Relaxed structures: AlBN2

Hydrostatic pressure was applied to AlBN2. The atoms and the lattice relaxed at each pressure.

AlBN2 (P3m1), relaxed in r2SCAN (VASP):
{"group": "P3m1", "cell": {"a": 2.857, "c": 4.648}, "sites": [["Al", "1c", "2/3", "1/3", 0.5057], ["B", "1a", 0, 0, 0.9851], ["N", "1a", 0, 0, 0.6585], ["N", "1c", "2/3", "1/3", 0.1006]]}

AlBN2 (P3m1), relaxed in WC (GPAW):
{"group": "P3m1", "cell": {"a": 2.855, "c": 4.673}, "sites": [["Al", "1c", "2/3", "1/3", 0.5041], ["B", "1a", 0, 0, 0.9857], ["N", "1a", 0, 0, 0.6614], ["N", "1c", "2/3", "1/3", 0.0988]]}

AlBN2 (P3m1), relaxed in TPSS (VASP):
{"group": "P3m1", "cell": {"a": 2.865, "c": 4.675}, "sites": [["Al", "1c", "2/3", "1/3", 0.505], ["B", "1a", 0, 0, 0.9855], ["N", "1a", 0, 0, 0.6595], ["N", "1c", "2/3", "1/3", 0.1001]]}

AlBN2 (P3m1), at 2.5 GPa, relaxed in r2SCAN (VASP):
{"group": "P3m1", "cell": {"a": 2.848, "c": 4.636}, "sites": [["Al", "1c", "2/3", "1/3", 0.5054], ["B", "1a", 0, 0, 0.9854], ["N", "1a", 0, 0, 0.6587], ["N", "1c", "2/3", "1/3", 0.1005]]}

AlBN2 (P3m1), at 2.5 GPa, relaxed in PBEsol (VASP):
{"group": "P3m1", "cell": {"a": 2.841, "c": 4.654}, "sites": [["Al", "1c", "2/3", "1/3", 0.5039], ["B", "1a", 0, 0, 0.9863], ["N", "1a", 0, 0, 0.6608], ["N", "1c", "2/3", "1/3", 0.099]]}

AlBN2 (P3m1), at 2.5 GPa, relaxed in WC (GPAW):
{"group": "P3m1", "cell": {"a": 2.845, "c": 4.661}, "sites": [["Al", "1c", "2/3", "1/3", 0.5037], ["B", "1a", 0, 0, 0.986], ["N", "1a", 0, 0, 0.6616], ["N", "1c", "2/3", "1/3", 0.0987]]}

AlBN2 (P3m1), at 2.5 GPa, relaxed in TPSS (VASP):
{"group": "P3m1", "cell": {"a": 2.855, "c": 4.663}, "sites": [["Al", "1c", "2/3", "1/3", 0.5046], ["B", "1a", 0, 0, 0.9858], ["N", "1a", 0, 0, 0.6596], ["N", "1c", "2/3", "1/3", 0.1]]}

AlBN2 (P3m1), at 5 GPa, relaxed in r2SCAN (VASP):
{"group": "P3m1", "cell": {"a": 2.838, "c": 4.625}, "sites": [["Al", "1c", "2/3", "1/3", 0.5051], ["B", "1a", 0, 0, 0.9857], ["N", "1a", 0, 0, 0.6588], ["N", "1c", "2/3", "1/3", 0.1004]]}

AlBN2 (P3m1), at 5 GPa, relaxed in PBEsol (VASP):
{"group": "P3m1", "cell": {"a": 2.831, "c": 4.642}, "sites": [["Al", "1c", "2/3", "1/3", 0.5036], ["B", "1a", 0, 0, 0.9866], ["N", "1a", 0, 0, 0.6609], ["N", "1c", "2/3", "1/3", 0.0989]]}

AlBN2 (P3m1), at 5 GPa, relaxed in WC (GPAW):
{"group": "P3m1", "cell": {"a": 2.835, "c": 4.65}, "sites": [["Al", "1c", "2/3", "1/3", 0.5033], ["B", "1a", 0, 0, 0.9863], ["N", "1a", 0, 0, 0.6617], ["N", "1c", "2/3", "1/3", 0.0987]]}

AlBN2 (P3m1), at 5 GPa, relaxed in TPSS (VASP):
{"group": "P3m1", "cell": {"a": 2.845, "c": 4.651}, "sites": [["Al", "1c", "2/3", "1/3", 0.5043], ["B", "1a", 0, 0, 0.9861], ["N", "1a", 0, 0, 0.6597], ["N", "1c", "2/3", "1/3", 0.0999]]}

AlBN2 (P3m1), at 10 GPa, relaxed in r2SCAN (VASP):
{"group": "P3m1", "cell": {"a": 2.82, "c": 4.604}, "sites": [["Al", "1c", "2/3", "1/3", 0.5044], ["B", "1a", 0, 0, 0.9863], ["N", "1a", 0, 0, 0.659], ["N", "1c", "2/3", "1/3", 0.1003]]}

AlBN2 (P3m1), at 10 GPa, relaxed in PBEsol (VASP):
{"group": "P3m1", "cell": {"a": 2.812, "c": 4.621}, "sites": [["Al", "1c", "2/3", "1/3", 0.5029], ["B", "1a", 0, 0, 0.9872], ["N", "1a", 0, 0, 0.6611], ["N", "1c", "2/3", "1/3", 0.0988]]}

AlBN2 (P3m1), at 10 GPa, relaxed in WC (GPAW):
{"group": "P3m1", "cell": {"a": 2.816, "c": 4.628}, "sites": [["Al", "1c", "2/3", "1/3", 0.5027], ["B", "1a", 0, 0, 0.9869], ["N", "1a", 0, 0, 0.662], ["N", "1c", "2/3", "1/3", 0.0985]]}

AlBN2 (P3m1), at 10 GPa, relaxed in TPSS (VASP):
{"group": "P3m1", "cell": {"a": 2.826, "c": 4.629}, "sites": [["Al", "1c", "2/3", "1/3", 0.5036], ["B", "1a", 0, 0, 0.9866], ["N", "1a", 0, 0, 0.66], ["N", "1c", "2/3", "1/3", 0.0998]]}
